Relaxed structures: MgGaAlSe3Te

One point defect at a time was put into MgGaAlSe3Te: Ga-on-Al antisite; Ga-on-Te antisite. The perfect cell has 35 atoms. Its lattice was held, and the atoms relaxed.

MgGaAlSe3Te (P1), relaxed in r2SCAN (VASP):
35
Lattice="-2.6703 -8.7939 5.5152 8.8686 -2.8202 5.5001 -8.7673 3.0858 5.5118" pbc="T T T"
Al -2.754 0.07 2.868
Se 1.637 -4.515 4.085
Se -1.236 -1.324 4.102
Se -4.329 1.418 4.086
Mg -2.803 -2.847 5.493
Mg 3.032 -2.833 5.488
Ga 0.299 -5.908 5.564
Ga -5.667 0.025 5.565
Ga 0.168 0.039 5.56
Se -4.105 -7.262 7.012
Se 1.73 -7.248 7.006
Se -4.236 -1.315 7.007
Se 1.599 -1.302 7.002
Te -1.234 -4.492 7.123
Te 4.601 -4.478 7.118
Te -7.2 1.441 7.124
Al 0.41 -8.711 8.377
Al -5.556 -2.778 8.378
Al 0.279 -2.764 8.373
Se 1.929 -10.104 9.612
Se -1.165 -7.362 9.596
Se 4.67 -7.349 9.591
Se -9.872 -4.185 9.618
Se -4.037 -4.171 9.613
Se 1.798 -4.158 9.607
Se -1.296 -1.416 9.592
Mg -5.604 -5.694 11.004
Mg 0.231 -5.681 10.998
Mg 0.1 0.266 10.994
Ga 3.333 -8.742 11.069
Ga -2.633 -2.809 11.07
Se -1.203 -4.149 12.513
Te -4.035 -7.339 12.634
Te 1.8 -7.326 12.629
Al -2.522 -5.611 13.884

A neutral Ga-on-Al antisite in MgGaAlSe3Te (P1), 35-atom cell, relaxed in r2SCAN (VASP):
35
Lattice="-2.6703 -8.7939 5.5152 8.8686 -2.8202 5.5001 -8.7673 3.0858 5.5118" pbc="T T T"
Al -2.749 0.066 2.87
Se 1.642 -4.51 4.086
Se -1.233 -1.325 4.108
Se -4.327 1.417 4.083
Mg -2.802 -2.849 5.494
Mg 3.034 -2.831 5.497
Ga 0.306 -5.906 5.562
Ga -5.665 0.024 5.559
Ga 0.168 0.043 5.567
Se -4.104 -7.263 7.012
Se 1.743 -7.235 7.003
Se -4.235 -1.312 7.005
Se 1.598 -1.299 7.008
Te -1.232 -4.495 7.122
Te 4.604 -4.481 7.121
Te -7.214 1.431 7.115
Ga 0.394 -8.722 8.36
Al -5.553 -2.775 8.377
Al 0.278 -2.766 8.373
Se 1.937 -10.118 9.617
Se -1.185 -7.351 9.601
Se 4.669 -7.349 9.594
Se -9.869 -4.181 9.616
Se -4.035 -4.17 9.611
Se 1.796 -4.16 9.608
Se -1.297 -1.417 9.591
Mg -5.605 -5.693 11
Mg 0.232 -5.687 11
Ga 3.329 -8.746 11.07
Ga -2.632 -2.81 11.071
Se -1.201 -4.148 12.513
Te -4.038 -7.334 12.638
Te 1.801 -7.326 12.631
Al -2.523 -5.608 13.886
Mg -2.572 -8.522 16.5

A neutral Ga-on-Al antisite in MgGaAlSe3Te (P1), 35-atom cell, relaxed in PBEsol (GPAW):
35
Lattice="-2.6578 -8.7437 5.4698 8.7949 -2.8047 5.4383 -8.7061 3.0608 5.4645" pbc="T T T"
Al -2.732 0.061 2.841
Se 1.584 -4.451 4.006
Se -1.195 -1.36 4.036
Se -4.34 1.436 4.005
Mg -2.792 -2.835 5.444
Mg 3 -2.816 5.443
Ga 0.298 -5.874 5.515
Ga -5.628 0.019 5.515
Ga 0.163 0.039 5.517
Se -4.035 -7.186 6.996
Se 1.769 -7.155 6.976
Se -4.165 -1.27 6.984
Se 1.623 -1.256 6.982
Te -1.265 -4.507 7.087
Te 4.525 -4.492 7.082
Te -7.199 1.385 7.081
Ga 0.383 -8.675 8.279
Al -5.521 -2.764 8.299
Al 0.265 -2.756 8.288
Se 1.945 -10.102 9.496
Se -1.226 -7.279 9.474
Se 4.579 -7.277 9.46
Se -9.773 -4.203 9.498
Se -3.981 -4.19 9.487
Se 1.802 -4.181 9.48
Se -1.34 -1.382 9.456
Mg -5.579 -5.665 10.896
Mg 0.211 -5.657 10.898
Ga 3.292 -8.699 10.972
Ga -2.625 -2.799 10.972
Se -1.161 -4.089 12.437
Te 1.739 -7.322 12.543
Te -4.057 -7.33 12.552
Al -2.521 -5.583 13.752
Mg -2.578 -8.48 16.343

A neutral Ga-on-Te antisite in MgGaAlSe3Te (P1), 35-atom cell, spin-polarized, relaxed in r2SCAN (VASP):
35
Lattice="-2.6703 -8.7939 5.5152 8.8686 -2.8202 5.5001 -8.7673 3.0858 5.5118" pbc="T T T"
Al -2.771 0.06 2.869
Se 1.647 -4.615 4.108
Se -1.236 -1.329 4.093
Se -4.347 1.416 4.07
Mg 2.992 -2.897 5.486
Mg -2.893 -2.791 5.468
Ga 0.166 0.078 5.518
Mg -2.651 -8.769 5.573
Ga 0.18 -5.997 5.597
Ga -5.684 0.052 5.581
Ga -0.92 -4.23 6.87
Se 1.76 -7.316 6.963
Se 1.513 -1.355 6.953
Se -4.242 -1.282 7.02
Se -4.098 -7.236 7.066
Te 4.563 -4.502 7.165
Te -7.2 1.435 7.177
Al 0.467 -8.732 8.374
Al -5.526 -2.791 8.377
Al 0.152 -2.668 8.488
Se -3.925 -4.181 9.537
Se 4.702 -7.412 9.624
Se -1.109 -7.325 9.554
Se -9.872 -4.315 9.552
Se 1.736 -4.086 9.625
Se 1.928 -10.151 9.651
Se -1.373 -1.301 9.703
Mg -5.566 -5.686 10.918
Mg 0.248 -5.664 11.027
Ga 3.325 -8.777 11.087
Ga -2.653 -2.81 11.114
Se -1.21 -4.16 12.544
Te -4.052 -7.332 12.587
Te 1.816 -7.329 12.627
Al -2.505 -5.674 13.89

A neutral Ga-on-Te antisite in MgGaAlSe3Te (P1), 35-atom cell, spin-polarized, relaxed in PBEsol (GPAW):
35
Lattice="-2.6578 -8.7437 5.4698 8.7949 -2.8047 5.4383 -8.7061 3.0608 5.4645" pbc="T T T"
Al -2.752 0.048 2.842
Se 1.581 -4.575 4.047
Se -1.196 -1.37 4.026
Se -4.358 1.433 3.987
Mg 2.946 -2.887 5.442
Mg -2.909 -2.774 5.408
Mg -2.636 -8.71 5.543
Ga -5.647 0.051 5.538
Ga 0.164 0.083 5.457
Ga 0.159 -5.998 5.558
Ga -0.984 -4.237 6.828
Se 1.795 -7.252 6.926
Se 1.546 -1.291 6.929
Se -4.172 -1.231 7.003
Se -4.031 -7.154 7.063
Te 4.484 -4.518 7.132
Te -7.186 1.384 7.153
Al 0.468 -8.697 8.294
Al -5.486 -2.778 8.303
Al 0.13 -2.626 8.405
Se -1.132 -7.254 9.418
Se -9.779 -4.354 9.427
Se -3.846 -4.192 9.399
Se 1.934 -10.151 9.539
Se 4.602 -7.354 9.48
Se 1.731 -4.086 9.486
Se -1.424 -1.24 9.586
Mg -5.523 -5.656 10.785
Mg 0.234 -5.629 10.919
Ga 3.286 -8.737 10.994
Ga -2.638 -2.796 11.019
Te -4.072 -7.323 12.486
Te 1.757 -7.318 12.54
Se -1.167 -4.106 12.471
Al -2.5 -5.657 13.753
